Relaxed structures from a DFT study of interstitial K in AlAs (F-43m)

They can include metastable forms and reference structures, such as a clean host or a free molecule. Learned potentials proposed many of the starting structures, and made any amorphous part.

A periodic cell (Al27As27K, charge +1), relaxed in r2SCAN:
55
Lattice="-8.5181 0 8.5181 0 8.5181 8.5181 -8.5181 8.5181 0" pbc="T T T"
Al -2.851 0.022 2.832
Al -0.045 2.825 2.834
Al -2.868 5.678 2.848
Al -5.721 8.496 2.831
As -4.29 4.266 4.265
As -7.127 7.098 4.265
As -9.971 9.947 4.267
Al -8.546 8.522 5.647
Al -5.718 0.017 5.701
Al -2.872 2.846 5.682
Al -5.71 5.679 5.683
Al -0.046 5.69 5.7
Al -2.855 8.498 5.696
Al -11.247 5.814 5.82
Al -5.833 11.229 5.815
As -7.127 4.26 7.101
As -4.29 7.098 7.1
As -12.805 9.946 7.099
As -9.97 12.779 7.099
As -9.89 7.176 7.181
As -7.193 9.874 7.171
Al -5.722 2.824 8.504
Al -8.548 5.635 8.524
Al -2.856 5.69 8.501
Al -11.427 8.518 8.523
Al -5.668 8.521 8.523
Al -0.028 8.512 8.527
Al -2.851 11.339 8.545
Al -8.546 11.393 8.523
Al -5.716 14.206 8.544
As -9.968 4.261 9.949
As -12.804 7.096 9.948
As -7.205 7.178 9.866
As -15.647 9.937 9.943
As -9.898 9.867 9.872
As -4.289 9.945 9.95
As -12.808 12.778 9.87
As -7.119 12.776 9.944
As -9.968 15.615 9.944
Al -5.842 5.821 11.227
Al -11.257 11.226 11.227
Al -8.523 14.205 11.347
Al -8.548 8.52 11.403
Al -5.705 11.36 11.368
As -9.967 7.096 12.784
As -12.805 9.87 12.78
As -7.12 9.94 12.784
As -15.714 12.779 12.783
K -12.803 12.785 12.78
As -9.892 12.776 12.782
As -12.801 15.695 12.783
Al -8.528 11.338 14.215
As -9.964 9.934 15.624
As -15.644 15.617 15.625
As -12.799 12.775 15.695

A periodic cell (Al64As64K, charge +1), relaxed in r2SCAN:
129
Lattice="-11.3574 0 11.3574 0 11.3574 11.3574 -11.3574 11.3574 0" pbc="T T T"
Al -0.002 0 0.004
Al -2.834 2.832 0.004
Al -5.659 5.659 0.029
Al -8.531 8.531 0.028
Al -2.835 0 2.836
Al -5.669 2.836 2.839
Al -0.002 2.832 2.836
Al -8.514 5.678 2.843
Al -2.838 5.668 2.839
Al -11.356 8.523 2.839
Al -5.678 8.514 2.844
Al -8.525 11.354 2.839
As -4.259 4.259 4.261
As -7.097 7.097 4.26
As -9.935 9.934 4.26
As -12.776 12.775 4.258
Al -5.66 0.028 5.662
Al -8.516 2.842 5.68
Al -2.838 2.836 5.671
Al -11.352 5.677 5.68
Al -5.678 5.677 5.68
Al -0.028 5.66 5.662
Al -14.167 8.531 5.662
Al -8.516 8.514 5.68
Al -2.842 8.515 5.68
Al -11.356 11.354 5.67
Al -5.68 11.352 5.68
Al -8.533 14.166 5.662
As -7.097 4.259 7.098
As -9.936 7.097 7.098
As -4.259 7.098 7.098
As -12.767 9.94 7.097
As -7.098 9.936 7.098
As -15.611 12.786 7.098
As -9.941 12.766 7.096
As -12.786 15.611 7.096
Al -8.533 0.027 8.535
Al -11.356 2.836 8.526
Al -5.679 2.843 8.517
Al -14.167 5.659 8.534
Al -8.517 5.677 8.517
Al -2.842 5.678 8.516
Al -11.352 8.514 8.516
Al -5.679 8.515 8.517
Al -0.027 8.532 8.533
Al -14.163 11.387 8.497
Al -8.515 11.352 8.516
Al -2.838 11.355 8.526
Al -11.386 14.164 8.496
Al -5.661 14.166 8.533
Al -16.884 8.667 8.669
Al -8.664 16.887 8.666
As -9.935 4.258 9.936
As -12.767 7.096 9.942
As -7.098 7.098 9.936
As -9.931 9.932 9.931
As -4.26 9.935 9.936
As -18.455 12.786 9.942
As -12.775 12.778 9.947
As -7.096 12.767 9.941
As -15.62 15.622 9.933
As -12.785 18.456 9.941
As -15.516 10.034 10.037
As -10.031 15.52 10.032
Al -11.347 11.348 11.348
Al -14.203 14.204 11.349
Al -8.525 2.836 11.357
Al -11.357 5.668 11.357
Al -5.68 5.678 11.353
Al -14.163 8.494 11.39
Al -8.517 8.514 11.352
Al -2.838 8.523 11.357
Al -17.055 11.387 11.389
Al -5.67 11.355 11.357
Al -8.494 14.164 11.388
Al -11.386 17.055 11.388
As -12.776 4.256 12.777
As -15.61 7.097 12.787
As -9.942 7.096 12.767
As -18.455 9.941 12.787
As -12.776 9.949 12.777
As -7.098 9.941 12.767
As -21.295 12.775 12.777
As -15.605 12.777 12.777
As -9.947 12.778 12.776
As -4.257 12.775 12.777
As -18.457 15.611 12.767
As -12.776 15.608 12.776
As -7.095 15.611 12.787
As -15.612 18.456 12.767
As -9.939 18.456 12.786
As -12.776 21.294 12.777
Al -8.534 5.66 14.167
Al -11.389 8.495 14.164
Al -5.662 8.532 14.167
Al -14.205 11.348 14.206
Al -8.496 11.388 14.164
Al -17.056 14.164 14.165
Al -11.348 14.204 14.204
Al -14.165 17.055 14.165
As -10.037 10.036 15.516
As -15.52 15.519 15.521
As -18.457 18.454 15.541
As -12.786 7.097 15.611
As -15.621 9.932 15.622
As -18.456 12.767 15.612
As -12.777 12.777 15.605
As -7.097 12.787 15.612
As -21.297 15.612 15.613
As -9.931 15.621 15.62
As -12.766 18.455 15.612
As -15.613 21.295 15.614
Al -8.669 8.669 16.884
Al -16.887 16.887 16.887
Al -11.389 11.388 17.056
Al -14.165 14.164 17.057
As -12.785 9.941 18.456
As -15.611 12.766 18.457
As -9.94 12.786 18.456
As -18.455 15.542 18.455
As -12.766 15.611 18.457
As -21.368 18.454 18.454
K -18.455 18.458 18.455
As -15.541 18.454 18.457
As -18.454 21.371 18.455
As -12.776 12.775 21.296
As -15.612 15.611 21.298
As -21.296 21.296 21.298
As -18.452 18.453 21.37

A periodic cell (Al27As27K, charge +1), relaxed in HSE06:
55
Lattice="-8.5181 0 8.5181 0 8.5181 8.5181 -8.5181 8.5181 0" pbc="T T T"
Al -0.037 2.828 2.836
Al -2.872 5.676 2.849
Al -5.717 8.505 2.836
As -4.288 4.263 4.265
As -7.121 7.094 4.258
As -9.975 9.951 4.258
Al -8.546 8.521 5.633
Al -2.872 2.845 5.681
Al -5.705 5.677 5.681
Al -0.04 5.686 5.695
Al -2.857 8.504 5.695
Al -11.238 5.822 5.827
Al -5.841 11.22 5.822
As -7.118 4.255 7.094
As -4.283 7.093 7.097
As -12.812 9.949 7.096
As -9.974 12.786 7.097
As -9.875 7.189 7.195
As -7.208 9.857 7.185
Al -5.72 2.826 8.512
Al -8.547 5.621 8.524
Al -2.858 5.688 8.511
Al -11.435 8.52 8.524
Al -5.655 8.521 8.524
Al -0.026 8.512 8.523
Al -2.855 11.344 8.536
Al -8.546 11.404 8.523
Al -5.715 14.2 8.538
As -12.812 7.094 9.95
As -7.218 7.191 9.85
As -15.646 9.936 9.943
As -9.883 9.858 9.862
As -12.81 12.778 9.884
As -9.965 15.617 9.943
As -9.975 4.254 9.954
As -4.278 9.948 9.953
As -7.121 12.784 9.953
Al -5.851 5.827 11.217
Al -11.251 11.22 11.223
Al -8.546 8.519 11.415
Al -2.856 8.528 11.355
Al -5.702 11.361 11.366
Al -8.536 14.204 11.355
As -9.973 7.093 12.789
As -12.803 9.884 12.783
As -7.118 9.95 12.788
As -15.698 12.78 12.781
K -12.804 12.785 12.781
As -9.909 12.773 12.785
As -12.805 15.677 12.786
Al -5.718 8.531 14.213
Al -8.536 11.342 14.215
As -9.966 9.936 15.624
As -15.641 15.614 15.623
As -12.798 12.778 15.677

A periodic cell (Al27As27K, net moment 1 μB), relaxed in HSE06:
55
Lattice="-8.5181 0 8.5181 0 8.5181 8.5181 -8.5181 8.5181 0" pbc="T T T"
Al -2.85 0.018 2.837
Al -0.04 2.828 2.835
Al -2.867 5.678 2.849
Al -5.721 8.501 2.834
As -4.291 4.261 4.265
As -7.123 7.096 4.254
As -9.968 9.951 4.269
Al -8.542 8.514 5.642
Al -2.865 2.84 5.688
Al -5.711 5.679 5.683
Al -0.041 5.685 5.705
Al -2.853 8.5 5.695
Al -11.233 5.798 5.826
Al -5.85 11.232 5.818
As -7.123 4.262 7.097
As -4.282 7.094 7.101
As -12.806 9.945 7.101
As -9.965 12.778 7.104
As -9.888 7.183 7.184
As -7.195 9.867 7.169
Al -5.721 2.828 8.51
Al -8.546 5.632 8.524
Al -2.842 5.684 8.508
Al -11.423 8.514 8.529
Al -5.669 8.515 8.518
Al -0.03 8.516 8.524
Al -2.851 11.345 8.54
Al -8.546 11.382 8.524
Al -5.731 14.201 8.538
As -12.813 7.094 9.946
As -7.204 7.184 9.862
As -15.645 9.943 9.941
As -9.896 9.865 9.878
As -4.288 9.945 9.947
As -12.799 12.782 9.873
As -7.126 12.778 9.941
As -9.968 15.627 9.945
As -9.971 4.264 9.952
Al -5.854 5.802 11.222
Al -11.238 11.232 11.23
Al -8.531 14.203 11.34
Al -8.55 8.512 11.407
Al -5.713 11.355 11.36
As -9.969 7.094 12.791
As -12.806 9.882 12.783
As -7.123 9.946 12.781
As -15.713 12.787 12.783
K -12.803 12.783 12.783
As -9.893 12.787 12.78
As -12.801 15.687 12.784
Al -5.72 8.532 14.213
Al -8.534 11.343 14.213
As -9.966 9.943 15.623
As -15.644 15.628 15.621
As -12.811 12.78 15.693

A periodic cell (Al27As27K, charge +1), relaxed in DD-RSH-CAM:
55
Lattice="-8.5181 0 8.5181 0 8.5181 8.5181 -8.5181 8.5181 0" pbc="T T T"
Al -0.037 2.827 2.836
Al -2.872 5.676 2.849
Al -5.716 8.505 2.836
As -4.288 4.264 4.265
As -7.121 7.093 4.257
As -9.976 9.951 4.257
Al -8.546 8.52 5.633
Al -2.872 2.845 5.681
Al -5.705 5.677 5.68
Al -0.039 5.686 5.695
Al -2.857 8.504 5.695
Al -11.239 5.821 5.826
Al -5.84 11.221 5.821
As -7.118 4.254 7.094
As -4.282 7.093 7.097
As -12.813 9.95 7.096
As -9.974 12.787 7.096
As -9.875 7.19 7.195
As -7.207 9.857 7.184
Al -5.72 2.826 8.512
Al -8.547 5.62 8.524
Al -2.858 5.687 8.511
Al -11.436 8.52 8.524
Al -5.654 8.521 8.524
Al -0.026 8.512 8.523
Al -2.855 11.344 8.536
Al -8.546 11.404 8.523
Al -5.714 14.2 8.537
As -7.219 7.191 9.85
As -12.812 7.094 9.95
As -15.646 9.936 9.943
As -9.883 9.858 9.862
As -12.81 12.779 9.884
As -9.965 15.617 9.943
As -9.975 4.254 9.955
As -4.278 9.948 9.954
As -7.121 12.785 9.953
Al -5.85 5.826 11.218
Al -11.252 11.221 11.224
Al -8.546 8.519 11.415
Al -2.856 8.528 11.355
Al -5.702 11.361 11.366
Al -8.536 14.203 11.355
As -9.973 7.093 12.789
As -12.803 9.884 12.783
As -7.118 9.951 12.789
As -15.698 12.78 12.78
K -12.804 12.785 12.781
As -9.91 12.773 12.786
As -12.805 15.677 12.786
Al -5.718 8.53 14.213
Al -8.536 11.342 14.215
As -9.966 9.936 15.624
As -15.641 15.614 15.623
As -12.798 12.778 15.677

A periodic cell (Al27As27K, net moment 1 μB), relaxed in DD-RSH-CAM:
55
Lattice="-8.5181 0 8.5181 0 8.5181 8.5181 -8.5181 8.5181 0" pbc="T T T"
Al -2.851 0.018 2.837
Al -0.041 2.827 2.835
Al -2.867 5.677 2.849
Al -5.721 8.501 2.834
As -4.291 4.261 4.265
As -7.123 7.096 4.254
As -9.969 9.951 4.268
Al -8.542 8.514 5.642
Al -2.866 2.84 5.687
Al -5.711 5.678 5.682
Al -0.041 5.685 5.705
Al -2.853 8.5 5.695
Al -11.235 5.797 5.825
Al -5.848 11.233 5.817
As -7.122 4.262 7.097
As -4.282 7.094 7.1
As -12.806 9.945 7.101
As -9.965 12.778 7.104
As -9.888 7.184 7.184
As -7.194 9.868 7.169
Al -5.721 2.827 8.51
Al -8.546 5.632 8.524
Al -2.843 5.683 8.508
Al -11.424 8.514 8.529
Al -5.668 8.515 8.518
Al -0.03 8.516 8.524
Al -2.852 11.345 8.54
Al -8.546 11.381 8.524
Al -5.73 14.201 8.537
As -12.813 7.094 9.947
As -7.204 7.184 9.862
As -15.645 9.943 9.941
As -9.897 9.865 9.878
As -4.288 9.945 9.947
As -12.8 12.782 9.873
As -7.126 12.778 9.94
As -9.968 15.627 9.945
As -9.971 4.264 9.952
Al -5.852 5.802 11.223
Al -11.241 11.232 11.231
Al -8.531 14.203 11.341
Al -8.55 8.512 11.407
Al -5.713 11.355 11.361
As -9.97 7.094 12.791
As -12.805 9.883 12.783
As -7.123 9.946 12.781
As -15.713 12.787 12.783
K -12.803 12.784 12.783
As -9.893 12.787 12.78
As -12.801 15.687 12.784
Al -5.72 8.532 14.213
Al -8.533 11.343 14.213
As -9.966 9.944 15.623
As -15.644 15.627 15.621
As -12.809 12.78 15.693
